Relaxed structures: HfZrV4

One point defect at a time was put into HfZrV4: V vacancy; Zr-on-V antisite; Hf vacancy. The perfect cell has 24 atoms. Its lattice was held, and the atoms relaxed.

A neutral Zr-on-V antisite in HfZrV4 (F-43m), 24-atom cell, relaxed in r2SCAN:
{"group": "R3m", "cell": {"a": 10.337, "c": 12.66}, "sites": [["Hf", "3a", 0, 0, 0.2472], ["Hf", "9b", 0.1686, 0.3372, 0.5827], ["V", "9b", 0.0873, 0.1746, 0.8057], ["V", "9b", 0.1669, 0.3338, 0.9591], ["V", "9b", 0.1714, 0.0857, 0.445], ["V", "18c", 0.0853, 0.4184, 0.791], ["Zr", "3a", 0, 0, 0.0023], ["Zr", "3a", 0, 0, 0.6267], ["Zr", "9b", 0.0027, 0.5014, 0]]}

A neutral Zr-on-V antisite in HfZrV4 (F-43m), 24-atom cell, relaxed in PBEsol:
{"group": "R3m", "cell": {"a": 10.233, "c": 12.532}, "sites": [["Hf", "3a", 0, 0, 0.248], ["Hf", "9b", 0.1686, 0.3372, 0.5829], ["V", "9b", 0.0867, 0.1735, 0.8024], ["V", "9b", 0.1668, 0.3336, 0.9586], ["V", "9b", 0.1717, 0.0859, 0.4478], ["V", "18c", 0.0849, 0.4181, 0.7915], ["Zr", "3a", 0, 0, 0.0018], ["Zr", "3a", 0, 0, 0.6257], ["Zr", "9b", 0.003, 0.5015, 0.0001]]}
